SrCaWO5 (P1)

SrCaWO5 was modelled from Ca2WO5 (C2) by replacing 50% of the Ca by Sr in an ordered pattern.

The geometry is from r2SCAN (VASP, 520 eV cutoff). Single-point runs followed with the hybrid HSE06 (Quantum ESPRESSO). Values from PBEsol (VASP) follow a separate relaxation.

Computing times, on virtual CPUs of a shared AMD EPYC server
Method | k-points | One run
r2SCAN (VASP) | 7×7×5 | not given
PBEsol (VASP) | 7×7×5 | not given
LAK (VASP) | 7×7×5 | not given
mBEEF (VASP) | 7×7×5 | not given
HSE06 (Quantum ESPRESSO) | 4×4×3 | 44 min on 16 CPUs
DD-PBE0 (VASP) | 4×4×3 | not given
HSE06+BSE (VASP) | 6×6×4 | not given
One run is the wall time to compute the 8-atom cell from scratch, at fixed geometry with those k-points, plus any analysis of its bands, orbitals and charges, which differs between methods. One run of DD-PBE0 (VASP) leaves out the run for its permittivity. The time of a method with +BSE in its name includes its semilocal bands and screening, but not the run whose gap it borrows.

The HSE06 k-mesh misses a band edge, which was reached by a step of 0.09 eV along the r2SCAN bands. Spin-orbit coupling is left out of the properties listed below, though the crystal holds W.

The crystal is triclinic (P1). Its primitive cell in JSON:
{"lattice_angstrom": [[5.3497, -2.2423, -0.0298], [5.322, 2.1685, 0.02], [-3.6022, 0.0923, 5.5144]], "species": ["O", "O", "O", "O", "O", "Sr", "Ca", "W"], "fractional": [[0.5357, 0.4827, 0.0059], [0.0726, 0.9972, 0.3059], [0.9603, 0.936, 0.6833], [0.2089, 0.2096, 0.1293], [0.7766, 0.8118, 0.8883], [0.1782, 0.2204, 0.73], [0.8026, 0.8031, 0.2554], [0.9362, 0.0682, 0.0018]]}

At 0 K, PBEsol finds no imaginary vibration at the zone centre. Its r2SCAN energy of mixing from Ca2WO5 and Sr2WO5 in the C2 structure is +10 meV/atom.

Property | Method and value
Band gap (eV) | r2SCAN gives 3.94, HSE06 gives 4.72, PBEsol gives 3.49
Formation energy (eV/atom) | r2SCAN gives −2.907, PBEsol gives −2.754
Volume per atom (Å³) | r2SCAN gives 16.21, PBEsol gives 15.89
Mean static permittivity | PBEsol gives 9.3

In r2SCAN the gap is indirect; the valence edge is mainly O p; the conduction edge is mainly W d and O p. The hybrid DD-PBE0 in the program VASP disagrees on the band gap, giving 6.11 eV. Excitons were added by the Bethe-Salpeter equation (HSE06+BSE, in VASP), on PBEsol bands moved rigidly to the gap of HSE06. In tests, such excitons' binding energies lay up to 35% above those of published calculations. The ions are held still. In a polar crystal their screening weakens the real binding, at times severalfold if it is well under 1 eV. The equation's k-mesh and limited bands can put its refractive index 5% off, or 10% near the absorption edge. HSE06's gap is often 1 to 3 eV too narrow in a wide-gap crystal, and about 1 eV in a thin film, which puts the excitons too low by as much, and an index up to 15% too high. In HSE06+BSE, the lowest direct exciton's binding energy is 1.87 eV, the lowest bright exciton's energy is 3.62 eV and the mean refractive index at 589 nm is 2.02. The binding energy counts from the smallest direct gap, and that exciton is dark or weak.